Relaxed structures from a DFT study of interstitial B in Dy2O3 (Ia-3)

They can include metastable forms and reference structures, such as a clean host or a free molecule. Learned potentials proposed many of the starting structures, and made any amorphous part.

A periodic cell (BDy32O48, charge +3), relaxed in r2SCAN:
81
Lattice="0 0 -10.5989 0 10.5989 0 10.5989 0 0" pbc="T T T"
Dy 7.91 2.287 -10.59
Dy 2.696 3.007 -10.579
Dy 10.588 5.336 -10.562
Dy 7.941 7.633 -10.58
Dy 0.006 10.557 -10.572
O 3.822 1.377 -9.573
O 6.802 3.925 -9.582
O 1.53 6.692 -9.584
O 9.112 9.229 -9.536
O 9.561 1.499 -9.229
O 6.34 6.792 -9.247
O 4.271 9.098 -9.24
O 6.69 1.032 -9.115
O 1.114 3.857 -9.077
O 3.954 4.276 -9.129
O 9.239 6.359 -9.08
O 1.387 9.549 -9.101
Dy 5.327 2.648 -8.337
Dy 0.005 7.968 -8.319
Dy 2.397 5.431 -8.087
Dy 7.595 5.305 -7.98
Dy 3.015 10.589 -7.976
Dy 8.275 10.584 -7.959
Dy 10.55 2.61 -7.649
Dy 5.32 7.949 -7.622
O 1.42 1.089 -6.792
O 9.206 4.256 -6.8
O 3.95 6.343 -6.783
O 6.692 9.544 -6.79
O 4.353 1.458 -6.716
O 6.323 3.8 -6.691
O 1.098 6.753 -6.727
O 9.586 9.061 -6.664
O 6.828 6.673 -6.355
O 3.812 9.222 -6.355
O 9.128 1.354 -6.339
O 1.046 3.623 -5.647
Dy 2.886 2.244 -5.352
Dy 7.856 2.949 -5.384
Dy 10.454 5.576 -5.411
Dy 0 10.507 -5.38
Dy 5.342 5.333 -5.294
Dy 2.685 7.621 -5.29
Dy 7.921 8.3 -5.288
Dy 5.331 10.544 -5.307
B 0.354 2.991 -4.634
O 6.78 1.359 -4.271
O 3.84 3.93 -4.315
O 9.038 6.67 -4.19
O 1.524 9.304 -4.24
O 0.867 1.838 -4.054
O 9.836 3.587 -4.062
O 1.317 6.371 -3.851
O 4.244 6.788 -3.926
O 6.353 9.093 -3.922
O 3.883 1.058 -3.825
O 6.782 4.22 -3.817
O 9.256 9.569 -3.823
Dy 5.332 2.657 -2.988
Dy 0.007 7.98 -2.949
Dy 2.963 5.299 -2.669
Dy 7.617 10.593 -2.652
Dy 8.248 5.352 -2.571
Dy 2.367 10.558 -2.589
Dy 5.302 7.945 -2.316
Dy 10.579 2.63 -2.033
O 6.688 6.351 -1.509
O 3.932 9.56 -1.517
O 9.22 1.013 -1.443
O 6.345 1.491 -1.388
O 4.243 3.808 -1.407
O 1.367 4.264 -1.418
O 1.071 9.112 -1.365
O 9.564 6.806 -1.338
O 1.505 1.37 -1.056
O 3.803 6.664 -1.07
O 6.799 9.223 -1.056
O 9.101 3.935 -1.045
Dy 5.31 5.299 -0.031
Dy 2.687 8.297 -0.015
Dy 5.32 10.59 -0.004

A periodic cell (BDy32O48, charge +1), relaxed in r2SCAN:
81
Lattice="0 0 -10.5989 0 10.5989 0 10.5989 0 0" pbc="T T T"
Dy 2.694 3.012 -10.592
Dy 0.011 5.343 -10.576
Dy 7.905 2.283 -10.539
Dy 10.592 10.539 -10.531
O 1.466 6.727 -9.611
O 3.807 1.381 -9.548
O 6.802 3.929 -9.537
O 9.098 9.213 -9.525
O 1.045 3.81 -9.297
O 9.569 1.498 -9.197
O 3.977 4.268 -9.163
O 6.364 6.798 -9.244
O 4.259 9.114 -9.234
O 6.656 1.036 -9.087
O 9.232 6.353 -9.095
O 1.379 9.547 -9.067
Dy 5.29 2.66 -8.295
Dy 0.004 7.94 -8.28
Dy 2.431 5.402 -8.063
Dy 7.627 5.307 -7.95
Dy 2.997 0.011 -7.939
Dy 8.275 10.595 -7.939
Dy 0.059 2.683 -7.59
Dy 5.333 7.974 -7.623
O 9.256 4.256 -6.756
O 3.984 6.392 -6.799
O 6.679 9.56 -6.758
O 1.382 1.047 -6.744
O 4.261 1.519 -6.673
O 6.339 3.809 -6.684
O 1.11 6.827 -6.695
O 9.54 9.076 -6.662
O 1.754 4.02 -6.632
O 9.089 1.345 -6.353
O 6.817 6.674 -6.359
O 3.817 9.245 -6.358
Dy 2.66 2.44 -5.381
Dy 7.878 2.939 -5.37
Dy 0.161 5.289 -5.404
Dy 10.562 10.519 -5.364
Dy 5.27 0.003 -5.288
Dy 5.322 5.328 -5.302
Dy 2.693 7.638 -5.306
Dy 7.942 8.257 -5.279
B 0.184 2.85 -4.483
O 6.761 1.364 -4.262
O 3.839 3.964 -4.264
O 9.152 6.57 -4.272
O 1.511 9.289 -4.25
O 0.693 1.675 -3.893
O 9.64 3.4 -3.867
O 4.275 6.808 -3.927
O 6.344 9.106 -3.918
O 3.832 1.101 -3.816
O 6.742 4.234 -3.829
O 1.407 6.368 -3.833
O 9.227 9.522 -3.805
Dy 5.292 2.655 -3.005
Dy 0.012 7.929 -3.002
Dy 2.993 5.305 -2.655
Dy 7.608 -0.001 -2.646
Dy 8.28 5.317 -2.63
Dy 2.33 10.577 -2.609
Dy 5.306 7.955 -2.31
Dy 10.559 2.61 -1.922
O 1.382 4.275 -1.47
O 6.707 6.347 -1.539
O 3.915 9.573 -1.522
O 9.187 0.979 -1.378
O 6.333 1.498 -1.373
O 4.273 3.819 -1.396
O 9.546 6.806 -1.387
O 1.049 9.094 -1.369
O 1.519 1.335 -1.002
O 9.057 3.948 -0.999
O 3.825 6.682 -1.039
O 6.787 9.23 -1.041
Dy 5.293 0.007 -0.001
Dy 5.34 5.297 -0.029
Dy 7.956 7.622 -0.002
Dy 2.66 8.301 -0.003

A periodic cell (BDy32O48, charge -1), relaxed in r2SCAN:
81
Lattice="0 0 -10.5989 0 10.5989 0 10.5989 0 0" pbc="T T T"
Dy 10.526 0.096 -10.554
Dy 2.639 2.987 -10.595
Dy 5.254 5.332 -10.582
Dy 10.587 5.344 -10.584
Dy 7.953 7.598 -10.581
O 3.858 1.391 -9.589
O 6.756 3.958 -9.568
O 9.097 9.224 -9.604
O 1.479 6.775 -9.517
O 9.414 1.659 -9.315
O 1.024 3.831 -9.245
O 6.342 6.788 -9.215
O 4.309 9.054 -9.231
O 6.672 1.044 -9.108
O 3.899 4.263 -9.102
O 9.204 6.324 -9.098
O 1.496 9.927 -9.141
Dy 5.31 2.654 -8.311
Dy 0.011 8.082 -8.157
Dy 2.261 5.306 -7.95
Dy 7.606 5.298 -7.95
Dy 3.258 10.53 -7.882
Dy 8.359 10.574 -7.939
B 0.823 10.39 -7.794
Dy 10.526 2.632 -7.674
Dy 5.334 7.915 -7.573
O 1.461 1.068 -7.156
O 9.203 4.242 -6.791
O 3.89 6.333 -6.803
O 6.654 9.558 -6.782
O 6.332 3.792 -6.671
O 0.999 6.716 -6.662
O 4.314 1.511 -6.642
O 9.302 8.862 -6.592
O 1.462 3.881 -6.361
O 9.097 1.361 -6.32
O 6.75 6.617 -6.324
O 3.935 9.185 -6.254
Dy 10.588 10.402 -5.455
Dy 2.582 7.646 -5.356
Dy 5.351 0.005 -5.258
Dy 2.643 2.304 -5.327
Dy 7.94 2.978 -5.299
Dy 5.245 5.272 -5.308
Dy 10.578 5.273 -5.295
Dy 7.855 8.201 -5.213
O 3.741 3.904 -4.264
O 6.805 1.383 -4.218
O 9.084 6.627 -4.217
O 1.48 9.201 -4.194
O 1.034 1.471 -4.028
O 9.514 3.796 -3.925
O 4.236 6.793 -3.933
O 6.299 9.129 -3.869
O 3.905 1.052 -3.804
O 6.627 4.25 -3.8
O 1.352 6.343 -3.811
O 9.21 9.504 -3.809
Dy 5.267 2.645 -2.988
Dy 10.58 7.945 -2.966
Dy 2.26 0.016 -2.661
Dy 2.963 5.318 -2.658
Dy 8.256 5.29 -2.639
Dy 7.627 10.592 -2.648
Dy 10.595 2.657 -2.348
Dy 5.262 7.958 -2.297
O 9.21 1.091 -1.531
O 1.362 4.271 -1.501
O 6.63 6.345 -1.492
O 3.899 9.573 -1.493
O 6.306 1.48 -1.398
O 4.24 3.826 -1.373
O 9.525 6.793 -1.368
O 0.997 9.131 -1.328
O 1.467 1.409 -1.078
O 9.109 3.953 -1.058
O 3.743 6.708 -1.034
O 6.797 9.219 -1.05
Dy 7.886 2.37 -0.053
Dy 5.327 0.005 -0.009
Dy 2.633 8.348 -0.001

A periodic cell (BDy32O48, atomic moments summing to 0.6 μB), relaxed in r2SCAN:
81
Lattice="0 0 -10.5989 0 10.5989 0 10.5989 0 0" pbc="T T T"
Dy 2.604 2.964 -10.569
Dy 5.248 5.328 -10.594
Dy 2.648 8.283 -10.595
Dy 10.541 0.182 -10.501
O 3.889 1.39 -9.614
O 6.733 3.975 -9.571
O 9.111 9.24 -9.562
O 1.458 6.731 -9.531
O 9.272 1.75 -9.313
O 1.009 3.867 -9.248
O 6.339 6.799 -9.228
O 4.292 9.066 -9.248
O 6.626 1.036 -9.112
O 3.89 4.262 -9.105
O 9.2 6.343 -9.106
O 1.409 9.597 -8.72
Dy 5.314 2.681 -8.319
Dy 10.519 7.911 -8.23
B 0.826 0.228 -8.139
Dy 3.304 0.004 -7.965
Dy 8.331 0.041 -7.969
Dy 2.271 5.289 -7.95
Dy 7.598 5.287 -7.953
Dy 10.556 2.585 -7.744
Dy 5.329 7.919 -7.584
O 1.425 0.648 -6.851
O 9.209 4.261 -6.809
O 3.906 6.332 -6.796
O 6.685 9.555 -6.794
O 4.29 1.522 -6.656
O 6.337 3.803 -6.681
O 1.025 6.758 -6.657
O 9.491 9.02 -6.605
O 1.478 3.822 -6.391
O 9.119 1.375 -6.316
O 6.779 6.644 -6.332
O 3.882 9.196 -6.3
Dy 2.654 2.281 -5.291
Dy 7.95 2.994 -5.315
Dy 5.269 5.275 -5.311
Dy 10.593 5.254 -5.308
Dy 2.636 7.607 -5.3
Dy 7.923 8.249 -5.275
Dy 10.519 10.537 -5.252
Dy 5.343 10.587 -5.267
O 3.75 3.893 -4.274
O 9.12 6.657 -4.252
O 6.807 1.373 -4.247
O 1.475 9.204 -4.213
O 1.016 1.485 -3.98
O 9.525 3.805 -3.937
O 4.239 6.775 -3.929
O 6.335 9.101 -3.91
O 3.909 1.03 -3.804
O 6.638 4.251 -3.809
O 1.365 6.331 -3.801
O 9.214 9.515 -3.763
Dy 5.269 2.643 -3.002
Dy 0.003 7.935 -2.949
Dy 8.258 5.318 -2.669
Dy 2.968 5.285 -2.649
Dy 2.277 10.593 -2.628
Dy 7.614 10.597 -2.641
Dy 10.579 2.669 -2.331
Dy 5.276 7.949 -2.319
O 9.201 1.098 -1.504
O 1.355 4.262 -1.496
O 6.631 6.35 -1.499
O 3.905 9.54 -1.5
O 6.285 1.461 -1.429
O 4.238 3.808 -1.373
O 9.519 6.804 -1.372
O 1.026 9.137 -1.267
O 1.469 1.399 -1.092
O 9.084 3.974 -1.089
O 6.797 9.216 -1.067
O 3.74 6.696 -1.043
Dy 7.835 2.412 -0.097
Dy 10.58 5.319 -0.015
Dy 7.937 7.62 -0.002
Dy 5.333 10.595 -0.041

A periodic cell (BDy32O48, charge +2, atomic moments summing to 0.6 μB), relaxed in r2SCAN:
81
Lattice="0 0 -10.5989 0 10.5989 0 10.5989 0 0" pbc="T T T"
Dy 5.316 0.008 -10.597
Dy 7.897 2.289 -10.559
Dy 2.695 3.017 -10.594
Dy 0.01 5.346 -10.554
Dy 7.952 7.641 -10.589
Dy 0.013 10.554 -10.555
O 3.81 1.385 -9.579
O 6.792 3.93 -9.571
O 1.523 6.691 -9.585
O 9.116 9.23 -9.527
O 6.353 6.8 -9.262
O 9.57 1.503 -9.21
O 3.968 4.32 -9.231
O 4.275 9.104 -9.248
O 6.675 1.044 -9.091
O 1.081 3.853 -9.148
O 9.238 6.364 -9.086
O 1.394 9.543 -9.094
Dy 5.255 2.689 -8.305
Dy 0.023 7.948 -8.316
Dy 2.479 5.36 -8.055
Dy 7.6 5.308 -7.981
Dy 3.028 10.59 -7.968
Dy 8.28 10.595 -7.947
Dy 0.001 2.629 -7.641
Dy 5.343 7.968 -7.634
O 1.428 1.065 -6.781
O 9.216 4.263 -6.806
O 3.967 6.406 -6.818
O 6.707 9.546 -6.776
O 4.396 1.387 -6.718
O 6.345 3.799 -6.701
O 1.108 6.739 -6.723
O 9.589 9.057 -6.663
O 6.821 6.668 -6.358
O 3.82 9.217 -6.356
O 9.143 1.362 -6.333
O 0.954 3.564 -5.576
Dy 2.892 2.346 -5.458
Dy 7.856 2.948 -5.384
Dy 10.485 5.549 -5.408
Dy 0.008 10.508 -5.377
Dy 5.284 5.299 -5.341
Dy 2.69 7.623 -5.304
Dy 7.925 8.29 -5.288
Dy 5.317 10.544 -5.291
B 0.274 2.928 -4.57
O 6.789 1.356 -4.266
O 3.84 3.936 -4.241
O 9.058 6.656 -4.206
O 1.529 9.294 -4.243
O 0.802 1.78 -4.003
O 9.765 3.547 -3.999
O 3.876 1.084 -3.858
O 1.326 6.372 -3.851
O 4.248 6.794 -3.942
O 6.369 9.087 -3.913
O 6.765 4.226 -3.835
O 9.258 9.561 -3.815
Dy 5.321 2.657 -2.996
Dy 0.014 7.977 -2.952
Dy 2.968 5.306 -2.669
Dy 8.256 5.337 -2.591
Dy 2.366 10.585 -2.616
Dy 7.621 10.597 -2.646
Dy 5.302 7.953 -2.323
Dy 10.559 2.626 -1.991
O 6.706 6.369 -1.539
O 3.931 9.579 -1.53
O 9.209 1 -1.409
O 6.347 1.498 -1.38
O 4.253 3.812 -1.413
O 1.365 4.269 -1.441
O 9.561 6.81 -1.354
O 1.072 9.12 -1.368
O 3.816 6.678 -1.077
O 6.796 9.231 -1.05
O 1.505 1.366 -1.049
O 9.08 3.941 -1.025
Dy 5.339 5.304 -0.066
Dy 2.683 8.293 -0.015

A periodic cell (BDy32O48, charge +3), relaxed in r2SCAN:
81
Lattice="0 0 -10.5989 0 10.5989 0 10.5989 0 0" pbc="T T T"
Dy 2.612 2.957 -10.594
O 3.873 1.372 -9.575
O 6.746 3.943 -9.582
O 9.047 9.174 -9.569
O 1.471 6.731 -9.544
O 6.798 1.111 -9.152
O 0.965 3.817 -9.233
O 6.298 6.782 -9.217
O 4.257 9.102 -9.224
O 3.873 4.242 -9.099
O 9.185 6.293 -9.121
O 1.275 9.763 -8.891
O 10.209 0.942 -8.799
Dy 5.294 2.691 -8.311
Dy 10.571 7.812 -8.344
B 0.446 0.01 -7.96
Dy 3.188 0.002 -7.951
Dy 2.288 5.3 -7.949
Dy 7.556 5.299 -7.949
Dy 8.239 10.598 -7.95
Dy 10.569 2.79 -7.559
Dy 5.295 7.906 -7.589
O 10.225 9.67 -7.114
O 1.274 0.856 -7.029
O 9.181 4.306 -6.774
O 3.871 6.359 -6.799
O 4.256 1.497 -6.673
O 6.299 3.811 -6.682
O 0.963 6.788 -6.665
O 6.803 9.482 -6.743
O 1.469 3.873 -6.356
O 9.045 1.421 -6.328
O 6.743 6.65 -6.317
O 3.871 9.227 -6.327
Dy 5.312 0.023 -5.272
Dy 2.693 2.337 -5.283
Dy 7.897 3.019 -5.288
Dy 5.238 5.287 -5.301
Dy 10.57 5.296 -5.256
Dy 2.612 7.641 -5.301
Dy 7.782 8.205 -5.161
Dy 10.535 0.101 -5.149
O 3.748 3.912 -4.257
O 6.78 1.374 -4.23
O 9.082 6.669 -4.248
O 1.448 9.268 -4.237
O 1.069 1.554 -3.96
O 9.52 3.795 -3.913
O 4.211 6.799 -3.935
O 6.298 9.086 -3.902
O 9.168 9.535 -3.879
O 3.927 1.04 -3.823
O 6.615 4.271 -3.797
O 1.35 6.356 -3.806
Dy 5.259 2.676 -2.994
Dy 10.591 7.92 -3
Dy 7.574 0.003 -2.651
Dy 2.338 10.597 -2.652
Dy 2.954 5.301 -2.648
Dy 8.251 5.296 -2.648
Dy 10.589 2.678 -2.301
Dy 5.255 7.923 -2.302
O 1.351 4.24 -1.495
O 6.617 6.329 -1.505
O 3.928 9.562 -1.477
O 9.171 1.061 -1.431
O 6.304 1.516 -1.393
O 4.208 3.799 -1.365
O 9.518 6.804 -1.385
O 1.068 9.043 -1.345
O 1.45 1.331 -1.069
O 6.784 9.225 -1.073
O 9.085 3.928 -1.046
O 3.748 6.688 -1.038
Dy 10.536 10.497 -0.156
Dy 7.794 2.385 -0.132
Dy 5.24 5.307 -0.001
Dy 10.572 5.304 -0.046
Dy 7.895 7.58 -0.009
Dy 2.693 8.269 -0.02
Dy 5.315 10.576 -0.026

A periodic cell (BDy32O48, charge +2, atomic moments summing to 0.6 μB), relaxed in r2SCAN:
81
Lattice="0 0 -10.5989 0 10.5989 0 10.5989 0 0" pbc="T T T"
Dy 2.62 2.952 -10.591
Dy 5.245 5.311 -10.583
Dy 2.671 8.267 -10.595
O 3.902 1.378 -9.581
O 6.766 3.954 -9.574
O 9.062 9.172 -9.591
O 1.441 6.739 -9.523
O 0.977 3.815 -9.237
O 9.177 6.247 -9.19
O 6.291 6.798 -9.214
O 4.258 9.102 -9.227
O 6.828 1.09 -9.141
O 3.884 4.235 -9.092
O 1.31 9.799 -8.924
O 10.225 0.968 -8.823
Dy 5.325 2.693 -8.306
Dy 10.471 7.801 -8.248
Dy 3.207 0.012 -7.953
B 0.492 0.058 -7.995
Dy 2.284 5.311 -7.951
Dy 7.577 5.363 -7.919
Dy 8.257 10.527 -7.916
Dy 10.565 2.799 -7.56
Dy 5.281 7.914 -7.579
O 10.305 9.739 -7.151
O 1.313 0.915 -7.061
O 9.169 4.296 -6.777
O 3.87 6.349 -6.797
O 4.26 1.517 -6.671
O 6.308 3.82 -6.679
O 1.033 6.775 -6.664
O 6.711 9.527 -6.747
O 1.457 3.887 -6.351
O 9.045 1.411 -6.326
O 6.66 6.64 -6.283
O 3.842 9.232 -6.32
Dy 5.317 0.009 -5.267
Dy 2.676 2.333 -5.292
Dy 7.897 3.012 -5.291
Dy 5.211 5.268 -5.299
Dy 10.532 5.345 -5.29
Dy 2.614 7.634 -5.3
Dy 10.532 0.072 -5.166
Dy 7.819 8.135 -5.231
O 6.776 1.38 -4.226
O 3.727 3.903 -4.242
O 9.053 6.652 -4.195
O 1.452 9.259 -4.234
O 1.056 1.536 -3.974
O 9.517 3.8 -3.922
O 4.202 6.789 -3.922
O 6.295 9.105 -3.906
O 9.173 9.529 -3.873
O 3.912 1.049 -3.817
O 6.606 4.26 -3.792
O 1.335 6.354 -3.804
Dy 5.25 2.667 -2.989
Dy 10.578 7.92 -2.997
Dy 2.338 10.593 -2.655
Dy 7.574 10.584 -2.672
Dy 2.945 5.302 -2.642
Dy 8.24 5.279 -2.632
Dy 10.591 2.673 -2.317
Dy 5.261 7.931 -2.311
O 1.359 4.223 -1.5
O 6.61 6.326 -1.496
O 3.928 9.561 -1.47
O 9.175 1.061 -1.438
O 6.31 1.514 -1.387
O 4.214 3.805 -1.358
O 9.519 6.796 -1.39
O 1.071 9.04 -1.352
O 1.458 1.331 -1.077
O 6.789 9.219 -1.076
O 9.098 3.912 -1.047
O 3.743 6.689 -1.027
Dy 10.535 10.491 -0.161
Dy 7.805 2.376 -0.118
Dy 10.587 5.316 -0.047
Dy 7.904 7.572 -0.009
Dy 5.332 10.566 -0.022

A periodic cell (BDy64O96, charge +3), relaxed in r2SCAN:
161
Lattice="-10.5989 -10.5989 0 -10.5989 0 -10.5989 0 -10.5989 -10.5989" pbc="T T T"
Dy -10.593 -10.595 -21.189
O -12.095 -11.954 -20.125
O -14.846 -14.398 -19.813
O -17.235 -16.927 -19.698
Dy -12.935 -10.608 -18.55
Dy -13.574 -15.893 -18.525
Dy -15.881 -13.234 -18.197
Dy -10.661 -7.988 -18.235
O -17.259 -14.847 -17.39
O -14.523 -11.638 -17.377
O -9.185 -9.503 -17.385
O -16.853 -19.73 -17.292
O -14.847 -17.386 -17.255
O -11.643 -12.09 -17.262
O -14.39 -14.515 -16.932
O -12.077 -9.229 -16.923
O -9.577 -6.986 -16.233
Dy -10.614 -10.686 -15.97
Dy -13.239 -18.207 -15.879
Dy -15.866 -15.877 -15.888
Dy -10.592 -15.888 -15.874
Dy -18.532 -13.585 -15.883
Dy -13.258 -12.91 -15.875
Dy -15.916 -10.608 -15.878
Dy -7.732 -8.366 -15.937
B -10.265 -7.611 -15.217
O -17.393 -17.272 -14.92
O -14.408 -9.233 -14.859
O -14.419 -19.827 -14.831
O -12.087 -14.507 -14.822
O -9.08 -11.879 -14.831
O -9.758 -8.769 -14.64
O -11.38 -7.011 -14.646
O -11.639 -17.383 -14.502
O -16.972 -14.406 -14.52
O -14.848 -12.101 -14.511
O -14.527 -16.94 -14.378
O -19.897 -14.857 -14.45
O -9.214 -14.816 -14.37
O -11.945 -11.612 -14.41
O -6.73 -9.545 -14.413
Dy -15.878 -18.53 -13.572
Dy -10.598 -13.241 -13.563
Dy -18.244 -15.899 -13.27
Dy -12.901 -15.892 -13.235
Dy -13.591 -10.606 -13.243
Dy -8.246 -10.645 -13.171
Dy -2.982 -10.589 -13.225
Dy -12.955 -5.247 -13.154
Dy -10.59 -18.544 -12.889
Dy -15.907 -13.251 -12.902
Dy -5.289 -13.242 -12.888
Dy -10.631 -7.963 -12.616
O -11.97 -20.141 -12.076
O -14.528 -14.847 -12.088
O -17.267 -11.647 -12.08
O -6.668 -11.627 -12.097
O -9.218 -16.942 -12.032
O -9.529 -12.086 -11.951
O -11.984 -9.589 -12.026
O -14.846 -9.112 -11.962
O -4.264 -9.09 -11.961
O -6.37 -6.778 -11.997
O -9.241 -6.325 -12.05
O -11.627 -14.397 -11.942
O -20.155 -12.088 -11.948
O -11.653 -3.791 -11.933
O -17.426 -14.535 -11.666
O -9.101 -9.229 -11.656
O -12.086 -17.26 -11.614
O -6.769 -14.516 -11.617
O -14.397 -11.975 -11.642
O -3.805 -11.962 -11.625
O -12.116 -6.667 -11.641
Dy -7.927 -18.211 -10.577
Dy -15.913 -15.886 -10.613
Dy -10.621 -15.899 -10.589
Dy -13.263 -13.588 -10.595
Dy -18.542 -12.91 -10.593
Dy -7.918 -12.888 -10.588
Dy -15.894 -10.613 -10.598
Dy -5.283 -10.585 -10.571
Dy -13.277 -8.32 -10.554
Dy -2.663 -8.276 -10.598
Dy -7.926 -7.579 -10.568
Dy -15.874 -5.3 -10.586
Dy -13.245 -2.959 -10.553
Dy -10.604 -10.636 -10.546
Dy -10.586 -5.254 -10.54
O -9.077 -14.502 -9.587
O -6.805 -9.223 -9.552
O -3.828 -6.668 -9.561
O -12.09 -11.978 -9.529
O -17.367 -9.218 -9.542
O -14.378 -6.669 -9.543
O -9.098 -3.918 -9.525
O -14.866 -14.4 -9.229
O -16.94 -12.1 -9.219
O -6.332 -12.087 -9.217
O -11.628 -9.108 -9.21
O -1.058 -9.088 -9.21
O -9.557 -6.789 -9.211
O -9.486 -17.344 -9.059
O -11.968 -14.853 -9.08
O -9.219 -11.655 -9.084
O -14.507 -9.567 -9.088
O -3.93 -9.545 -9.091
O -6.679 -6.331 -9.103
O -11.963 -4.232 -9.072
O -9.222 -1.033 -9.086
Dy -10.616 -13.227 -8.302
Dy -15.853 -7.944 -8.297
Dy -5.322 -7.946 -8.292
Dy -10.579 -2.645 -8.274
Dy -8.204 -15.757 -8.099
Dy -18.186 -10.61 -7.969
Dy -3.024 -5.292 -7.973
Dy -12.896 -10.597 -7.921
Dy -7.607 -10.59 -7.925
Dy -8.282 -5.292 -7.914
Dy -10.59 -7.944 -7.582
Dy -5.299 -2.655 -7.603
O -14.514 -11.652 -6.775
O -9.22 -9.551 -6.769
O -11.963 -6.34 -6.767
O -1.405 -6.34 -6.798
O -6.66 -4.249 -6.758
O -9.514 -14.47 -6.727
O -6.34 -9.103 -6.657
O -4.284 -6.796 -6.673
O -11.62 -12.142 -6.641
O -9.54 -3.777 -6.641
O -6.798 -11.977 -6.335
O -12.093 -9.239 -6.321
O -9.094 -6.659 -6.319
O -3.785 -3.927 -6.336
O -6.788 -1.363 -6.335
Dy -10.758 -15.628 -5.403
Dy -2.753 -7.64 -5.365
Dy -13.27 -12.886 -5.278
Dy -10.584 -10.593 -5.272
Dy -7.939 -8.278 -5.277
Dy -5.294 -5.277 -5.275
Dy -7.933 -2.976 -5.276
Dy -5.255 -0.038 -5.294
O -9.096 -11.98 -4.228
O -6.762 -6.658 -4.222
O -1.575 -3.938 -4.188
O -9.544 -9.101 -3.904
O -6.328 -3.798 -3.9
O -4.255 -1.492 -3.905
O -11.97 -11.653 -3.78
O -6.663 -9.544 -3.777
O -3.823 -6.372 -3.81
Dy -5.291 -7.953 -2.973
Dy -10.597 -13.22 -2.942
Dy -8.281 -10.589 -2.63
Dy -7.604 -5.292 -2.619
O -3.913 -4.246 -1.486
O -6.333 -6.799 -1.349
O -9.097 -9.219 -1.011
